Trigonal Si6H12N3OP from first principles

Si6H12N3OP was built from C6H12N3OP (R3m) by replacing C by Si.

How was it computed?
The geometry is from HSE06+D3 (VASP, 520 eV cutoff) under symmetry constraints. Single-point runs followed with the hybrid HISS+SOC (our DFT code). Values from r2SCAN+D3(BJ) (our DFT code) follow a separate relaxation.

Computing times, on virtual CPUs of a shared AMD EPYC server
Method | k-points | One run
HSE06+D3 (VASP) | 3×3×3 | not given
r2SCAN+D3(BJ) (our DFT code) | 3×3×3 | 30 s on 1 CPU
MS1 (VASP) | 3×3×3 | not given
r2SCAN+rVV10 (our DFT code) | 3×3×3 | 21 s on 1 CPU
HISS+SOC (our DFT code) | 2×2×2 | 86 s on 2 CPUs
HSE06+BSE (VASP) | 4×4×4 | not given
One run is the wall time to compute the 23-atom cell from scratch, at fixed geometry with those k-points, plus any analysis of its bands, orbitals and charges, which differs between methods. Semilocal runs correct the energies, forces and stresses of HSE06+D3 (VASP) for a coarse k-mesh, and a single run's time leaves them out. The time of a method with +BSE in its name includes its semilocal bands and screening, but not the run whose gap it borrows.

The formation energy's elemental references include orthorhombic P. HSE06+D3 (VASP): In tests on layered crystals, this functional mostly had a layer's own lattice within 1%, but put the layers 2 to 3% too far apart. HISS is a doubly range-separated hybrid on PBE, with exact exchange only at middle range. The HSE06+D3 k-mesh is coarse, which can put its gap about 0.05 eV off.

Where are the atoms?
data_Si6H12N3OP
_symmetry_space_group_name_H-M 'R3m'
_symmetry_Int_Tables_number 160
_cell_length_a 11.01
_cell_length_b 11.01
_cell_length_c 8.518
_cell_angle_alpha 90
_cell_angle_beta 90
_cell_angle_gamma 120
loop_
_atom_site_label
_atom_site_fract_x
_atom_site_fract_y
_atom_site_fract_z
H1 0.2913 0.0353 0.067
H2 0.1594 0.3189 0.308
H3 0.0879 0.1759 0.5499
Si1 0.2119 0.106 0.111
Si2 0.0883 0.1765 0.3769
N1 0.1709 0.0855 0.3096
O1 0 0 0.8046
P1 0 0 0.9812

What does the calculation predict?
Property | Method and value
Band gap (eV) | HSE06+D3 gives 3.90, r2SCAN+D3(BJ) gives 2.89, HISS+SOC gives 4.43
Formation energy (eV/atom) | r2SCAN+D3(BJ) gives −0.327
Volume per atom (Å³) | HSE06+D3 gives 12.96, r2SCAN+D3(BJ) gives 12.25
Harmonic-mean electron mass (m_e) | r2SCAN+D3(BJ) gives 0.711

In HSE06+D3 the gap is direct. Excitons were added by the Bethe-Salpeter equation (HSE06+BSE, in VASP), on r2SCAN bands moved rigidly to the gap of HSE06+D3. In tests, such excitons' binding energies lay 10 to 90% above those of published calculations. The ions are held still. In a polar crystal their screening weakens the real binding, at times severalfold if it is well under 1 eV. In HSE06+BSE, the lowest direct exciton's binding energy is 1.57 eV. The binding energy counts from the smallest direct gap, and that exciton is dark or weak.

What is known of its stability?
At 0 K, rVV10 in our DFT code finds no imaginary vibration at the zone centre, though the machine-learned potential MACE-MPA-0+D3(BJ) finds almost no stiffness against one strain.